Crystal record: Ru2Ga (Cmmm)

This crystal was modelled from Fe2Al (P6/mmm) by replacing Al by In, then replacing In by Sn, then replacing Sn by Ga, then replacing Fe by Ru.

Method
The geometry is from PBEsol (VASP, 450 eV cutoff) under symmetry constraints. Values from the machine-learned potential MACE-MPA-0 follow a separate relaxation.

Computing times, on virtual CPUs of a shared server
Method | k-points | One run
PBEsol (VASP) | 16×10×6 | 2.4 min on 2 CPUs
LAK (VASP) | 16×10×6 | 2.5 min on 8 CPUs
MACE-MPA-0 | n/a | under 1 s on 1 CPU
One run is the wall time to compute the 6-atom cell from scratch, at fixed geometry with those k-points, plus any analysis of its bands, orbitals and charges, which differs between methods.

To within 0.02 Å, the relaxed crystal has the higher symmetry P6/mmm. A machine-learned potential finds that this structure, once disturbed, distorts and gains at least 21 meV per atom. In a test of crystals so near a higher symmetry, about one in twenty had stopped over 1 meV per atom short of its minimum. The density of states is a broadened average over interpolated bands, and can be 20% or more from the value at the Fermi level itself.

Structure
Orthorhombic, Cmmm (No. 65), with a = 4.277 Å, b = 7.393 Å, c = 2.664 Å
Ga 2a (0, 0, 0)
Ru 4j (0, 0.333, 1/2)

Stability
At 0 K, MACE-MPA-0 finds it unstable, with imaginary vibration at the zone centre (down to 80i cm⁻¹). In PBEsol it is unstable against its elements.

Properties
Property | Method and value
Formation energy (eV/atom) | PBEsol gives 0.180, MACE-MPA-0 gives 0.168
Volume per atom (Å³) | PBEsol gives 14.04, MACE-MPA-0 gives 14.53
Density of states within 0.4 eV of E_F (states/eV per atom) | PBEsol gives 1.00

It has no band gap in PBEsol, and the states at the Fermi level are mainly Ru d.